Relaxed structures: CoAuSi2

Films of CoAuSi2 with (010) faces were cut to different thicknesses. Each has the bulk's composition, and bare surfaces. Indices refer to the conventional cell of the ordered crystal (Pmn21). The in-plane lattice was held at the bulk's, and all atoms relaxed.

The (010) surface of CoAuSi2 (Pmn21), 5.5 Å film, relaxed in PBE (Quantum ESPRESSO):
8
Lattice="5.9423 0 0 0 3.5119 0 0 0 17.4057" pbc="T T F"
Si 2.341 1.756 6.67
Au 4.886 1.756 7.08
Co 1.233 0 7.507
Si 3.424 0 8.317
Si 0.453 1.756 9.089
Co 4.205 1.756 9.898
Au 1.915 0 10.326
Si 5.312 0 10.736

The (010) surface of CoAuSi2 (Pmn21), 11.0 Å film, relaxed in PBE (Quantum ESPRESSO):
16
Lattice="5.9423 0 0 0 3.5119 0 0 0 22.8888" pbc="T T F"
Si 2.304 1.756 6.685
Au 4.853 1.756 7.033
Co 1.265 0 7.585
Si 3.52 0 8.282
Si 0.331 1.756 9.016
Co 4.165 1.756 10.089
Au 1.908 0 10.179
Si 5.423 0 10.898
Si 2.452 1.756 11.991
Au 4.879 1.756 12.709
Co 1.194 0 12.8
Si 3.303 0 13.873
Si 0.549 1.756 14.607
Co 4.236 1.756 15.304
Au 1.882 0 15.856
Si 5.276 0 16.204

The (010) surface of CoAuSi2 (Pmn21), 16.4 Å film, relaxed in PBE (Quantum ESPRESSO):
24
Lattice="5.9423 0 0 0 3.5119 0 0 0 28.3719" pbc="T T F"
Si 2.328 1.756 6.688
Au 4.861 1.756 6.977
Co 1.288 0 7.585
Si 3.543 0 8.298
Si 0.315 1.756 8.982
Co 4.147 1.756 10.075
Au 1.891 0 10.181
Si 5.41 0 10.872
Si 2.434 1.756 11.956
Au 4.866 1.756 12.707
Co 1.177 0 12.837
Si 3.394 0 13.81
Si 0.422 1.756 14.562
Co 4.148 1.756 15.535
Au 1.895 0 15.665
Si 5.405 0 16.415
Si 2.439 1.756 17.5
Au 4.862 1.756 18.191
Co 1.176 0 18.297
Si 3.286 0 19.39
Si 0.571 1.756 20.074
Co 4.259 1.756 20.787
Au 1.89 0 21.395
Si 5.299 0 21.684
